Relaxed structures: PtAuSn8

Films of PtAuSn8 with (100) faces were cut to different thicknesses. Each has the bulk's composition, and bare surfaces. Indices refer to the conventional cell of the ordered crystal (C2). The in-plane lattice was held at the bulk's, and all atoms relaxed.

PtAuSn8 (C222), relaxed in PBEsol:
{"group": "C222", "cell": {"a": 6.449, "b": 11.547, "c": 6.498}, "sites": [["Au", "2c", 0, 0.5, 0.5], ["Pt", "2a", 0, 0, 0], ["Sn", "8l", 0.1575, 0.1289, 0.6727], ["Sn", "8l", 0.1683, 0.3731, 0.1624]]}

The (100) surface of PtAuSn8 (C222), 6.4 Å film, relaxed in PBEsol:
20
Lattice="11.5438 0 0 0 6.4979 0 0 0 18.4055" pbc="T T F"
Sn 1.019 1.426 6.998
Sn 10.418 5.369 6.998
Sn 7.074 1.934 7.113
Sn 4.943 4.717 7.083
Sn 1.975 5.112 7.731
Sn 3.99 1.73 7.778
Sn 9.743 1.525 8.343
Sn 7.758 4.815 8.327
Au 0.051 3.46 8.802
Pt 5.904 0.19 8.956
Pt 0.132 6.308 9.45
Au 5.823 3.038 9.604
Sn 1.986 1.683 10.078
Sn 3.971 4.973 10.062
Sn 9.762 4.768 10.628
Sn 7.747 1.386 10.675
Sn 10.715 1.781 11.323
Sn 1.303 4.564 11.293
Sn 4.646 1.129 11.407
Sn 6.791 5.072 11.407

The (100) surface of PtAuSn8 (C222), 9.7 Å film, relaxed in PBEsol:
30
Lattice="11.5438 0 0 0 6.4979 0 0 0 21.63" pbc="T T F"
Sn 1.087 1.116 6.405
Sn 6.791 2.042 6.408
Sn 4.917 4.459 6.419
Sn 10.563 5.354 6.437
Au 0.104 3.248 7.782
Pt 5.87 6.497 7.837
Sn 7.353 4.276 8.447
Sn 4.4 2.225 8.47
Sn 1.507 5.552 8.537
Sn 10.235 0.951 8.559
Sn 7.419 1.189 9.671
Sn 4.324 5.306 9.672
Sn 1.64 2.031 9.778
Sn 10.11 4.471 9.778
Pt 0.11 0 10.815
Au 5.88 3.249 10.815
Sn 10.11 2.027 11.852
Sn 1.64 4.467 11.852
Sn 4.324 1.192 11.958
Sn 7.419 5.309 11.959
Sn 1.507 0.946 13.093
Sn 10.235 5.547 13.071
Sn 7.353 2.222 13.183
Sn 4.4 4.273 13.16
Pt 5.87 0.001 13.793
Au 0.104 3.25 13.848
Sn 10.563 1.144 15.194
Sn 4.917 2.039 15.211
Sn 6.791 4.456 15.222
Sn 1.087 5.382 15.225

The (100) surface of PtAuSn8 (C222), 12.9 Å film, relaxed in PBEsol:
40
Lattice="11.5438 0 0 0 6.4979 0 0 0 24.8546" pbc="T T F"
Sn 6.826 2.144 6.32
Sn 4.895 4.607 6.433
Sn 10.423 5.215 6.681
Sn 1.893 1.561 7.045
Pt 6.012 0.093 7.829
Sn 7.769 4.569 7.827
Au 0.163 3.346 8.161
Sn 4.455 2.277 8.341
Sn 10.329 1.025 8.595
Sn 1.484 5.669 8.794
Sn 7.499 1.664 9.488
Sn 4.371 5.292 9.516
Sn 9.897 4.536 9.971
Sn 1.633 2.066 10.219
Au 5.533 3.162 10.867
Pt 11.497 0.054 10.977
Sn 7.074 5.546 11.436
Sn 4.145 0.865 11.773
Sn 10.007 2.16 11.82
Sn 1.39 4.484 12.038
Sn 7.162 2.014 12.817
Sn 4.235 4.338 13.035
Sn 9.917 5.632 13.082
Sn 1.302 0.952 13.418
Pt 5.725 6.444 13.878
Au 11.305 3.336 13.988
Sn 7.405 4.432 14.635
Sn 4.125 1.962 14.884
Sn 10.143 1.206 15.338
Sn 1.727 4.834 15.367
Sn 7.256 0.829 16.06
Sn 4.557 5.473 16.259
Sn 10.227 4.221 16.514
Au 5.935 3.152 16.694
Sn 1.997 1.929 17.028
Pt 0.24 6.405 17.026
Sn 7.665 4.936 17.809
Sn 4.651 1.283 18.174
Sn 10.666 1.891 18.422
Sn 1.054 4.353 18.534
